Relaxed structures: Ge5Si3

A uniaxial stress strained Ge5Si3 along [100]. Positive strain is tensile. Indices refer to the conventional cell of the ordered crystal (Cm). On the cubic axes of the simpler crystal in which Si and Ge aren't told apart, [100] is of the type <332>. The atoms and the rest of the lattice relaxed, so that the only stress is the imposed one.

Ge5Si3 (Cm), relaxed in PBEsol (GPAW):
{"group": "Cm", "cell": {"a": 13.099, "b": 3.953, "c": 6.843, "beta": 100.07}, "sites": [["Ge", "2a", 0.003, 0, 0.007], ["Ge", "2a", 0.1876, 0.5, 0.5565], ["Ge", "2a", 0.2486, 0, 0.7542], ["Ge", "2a", 0.4387, 0, 0.8142], ["Ge", "2a", 0.497, 0, 0.4931], ["Si", "2a", 0.1898, 0, 0.0693], ["Si", "2a", 0.2513, 0.5, 0.2455], ["Si", "2a", 0.434, 0.5, 0.3101]]}

Ge5Si3 (Cm), +1.5% uniaxial strain along [100], relaxed in PBEsol (GPAW):
{"group": "Cm", "cell": {"a": 13.295, "b": 3.947, "c": 6.825, "beta": 100.36}, "sites": [["Ge", "2a", 0.0026, 0.5, 0.5065], ["Ge", "2a", 0.0618, 0.5, 0.1861], ["Ge", "2a", 0.2508, 0.5, 0.2454], ["Ge", "2a", 0.313, 0, 0.4439], ["Ge", "2a", 0.4965, 0.5, 0.9925], ["Si", "2a", 0.0664, 0, 0.6904], ["Si", "2a", 0.2482, 0, 0.7541], ["Si", "2a", 0.3106, 0.5, 0.931]]}

Ge5Si3 (Cm), +3% uniaxial strain along [100], relaxed in PBEsol (GPAW):
{"group": "Cm", "cell": {"a": 13.492, "b": 3.941, "c": 6.809, "beta": 100.68}, "sites": [["Ge", "2a", 0.0022, 0.5, 0.5062], ["Ge", "2a", 0.0623, 0.5, 0.1864], ["Ge", "2a", 0.2503, 0.5, 0.245], ["Ge", "2a", 0.3135, 0, 0.4444], ["Ge", "2a", 0.4961, 0.5, 0.992], ["Si", "2a", 0.0669, 0, 0.691], ["Si", "2a", 0.2478, 0, 0.7537], ["Si", "2a", 0.311, 0.5, 0.9313]]}

Ge5Si3 (Cm), +4.5% uniaxial strain along [100], relaxed in PBEsol (GPAW):
{"group": "Cm", "cell": {"a": 13.688, "b": 3.936, "c": 6.794, "beta": 101.02}, "sites": [["Ge", "2a", 0.0018, 0.5, 0.5059], ["Ge", "2a", 0.0627, 0.5, 0.1867], ["Ge", "2a", 0.2499, 0.5, 0.2446], ["Ge", "2a", 0.3139, 0, 0.4448], ["Ge", "2a", 0.4957, 0.5, 0.9915], ["Si", "2a", 0.0672, 0, 0.6915], ["Si", "2a", 0.2475, 0, 0.7533], ["Si", "2a", 0.3114, 0.5, 0.9316]]}

Ge5Si3 (Cm), +4.5% uniaxial strain along [100], other dimensions held, relaxed in PBEsol (GPAW):
{"group": "Cm", "cell": {"a": 13.688, "b": 3.953, "c": 6.853, "beta": 100.51}, "sites": [["Ge", "2a", 0.002, 0.5, 0.5062], ["Ge", "2a", 0.0625, 0.5, 0.1865], ["Ge", "2a", 0.2501, 0.5, 0.2449], ["Ge", "2a", 0.3137, 0, 0.4445], ["Ge", "2a", 0.4959, 0.5, 0.9918], ["Si", "2a", 0.0671, 0, 0.6912], ["Si", "2a", 0.2476, 0, 0.7535], ["Si", "2a", 0.3112, 0.5, 0.9314]]}
